Relaxed structures: HfRhPtZn

In HfRhPtZn, every Pt atom was replaced by Ni, Cu or Pd. Each began in the structure of HfRhPtZn, and the atoms and the lattice relaxed within its symmetry.

HfRhPtZn (I-4m2), relaxed in PBEsol (GPAW):
{"group": "I-4m2", "cell": {"a": 4.118, "c": 7.244}, "sites": [["Hf", "2a", 0, 0, 0], ["Pt", "2c", 0, 0.5, 0.25], ["Rh", "2d", 0, 0.5, 0.75], ["Zn", "2b", 0, 0, 0.5]]}

HfRhPtZn (I-4m2), relaxed in OFR2 (VASP):
{"group": "I-4m2", "cell": {"a": 4.115, "c": 7.227}, "sites": [["Hf", "2a", 0, 0, 0], ["Pt", "2c", 0, 0.5, 0.25], ["Rh", "2d", 0, 0.5, 0.75], ["Zn", "2b", 0, 0, 0.5]]}

HfRhNiZn (I-4m2), relaxed in PBEsol (GPAW):
{"group": "I-4m2", "cell": {"a": 4.038, "c": 7.002}, "sites": [["Hf", "2a", 0, 0, 0], ["Ni", "2c", 0, 0.5, 0.25], ["Rh", "2d", 0, 0.5, 0.75], ["Zn", "2b", 0, 0, 0.5]]}

HfRhNiZn (I-4m2), relaxed in OFR2 (VASP):
{"group": "I-4m2", "cell": {"a": 4.033, "c": 6.976}, "sites": [["Hf", "2a", 0, 0, 0], ["Ni", "2c", 0, 0.5, 0.25], ["Rh", "2d", 0, 0.5, 0.75], ["Zn", "2b", 0, 0, 0.5]]}

HfRhCuZn (I-4m2), relaxed in PBEsol (GPAW):
{"group": "I-4m2", "cell": {"a": 3.949, "c": 7.53}, "sites": [["Cu", "2c", 0, 0.5, 0.25], ["Hf", "2a", 0, 0, 0], ["Rh", "2d", 0, 0.5, 0.75], ["Zn", "2b", 0, 0, 0.5]]}

HfRhCuZn (I-4m2), relaxed in OFR2 (VASP):
{"group": "I-4m2", "cell": {"a": 3.941, "c": 7.509}, "sites": [["Cu", "2c", 0, 0.5, 0.25], ["Hf", "2a", 0, 0, 0], ["Rh", "2d", 0, 0.5, 0.75], ["Zn", "2b", 0, 0, 0.5]]}

HfRhPdZn (I-4m2), relaxed in PBEsol (GPAW):
{"group": "I-4m2", "cell": {"a": 4.122, "c": 7.188}, "sites": [["Hf", "2a", 0, 0, 0], ["Pd", "2c", 0, 0.5, 0.25], ["Rh", "2d", 0, 0.5, 0.75], ["Zn", "2b", 0, 0, 0.5]]}

HfRhPdZn (I-4m2), relaxed in OFR2 (VASP):
{"group": "I-4m2", "cell": {"a": 4.118, "c": 7.168}, "sites": [["Hf", "2a", 0, 0, 0], ["Pd", "2c", 0, 0.5, 0.25], ["Rh", "2d", 0, 0.5, 0.75], ["Zn", "2b", 0, 0, 0.5]]}

HfRhCuZn (I-4m2), held on the lattice of HfRhPtZn, relaxed in r2SCAN (VASP):
{"group": "I-4m2", "cell": {"a": 4.146, "c": 7.217}, "sites": [["Cu", "2c", 0, 0.5, 0.25], ["Hf", "2a", 0, 0, 0], ["Rh", "2d", 0, 0.5, 0.75], ["Zn", "2b", 0, 0, 0.5]]}

HfRhCuZn (I-4m2), held on the lattice of HfRhPtZn, relaxed in PBEsol (GPAW):
{"group": "I-4m2", "cell": {"a": 4.118, "c": 7.244}, "sites": [["Cu", "2c", 0, 0.5, 0.25], ["Hf", "2a", 0, 0, 0], ["Rh", "2d", 0, 0.5, 0.75], ["Zn", "2b", 0, 0, 0.5]]}

HfRhCuZn (I-4m2), held on the lattice of HfRhPtZn, relaxed in OFR2 (VASP):
{"group": "I-4m2", "cell": {"a": 4.115, "c": 7.227}, "sites": [["Cu", "2c", 0, 0.5, 0.25], ["Hf", "2a", 0, 0, 0], ["Rh", "2d", 0, 0.5, 0.75], ["Zn", "2b", 0, 0, 0.5]]}
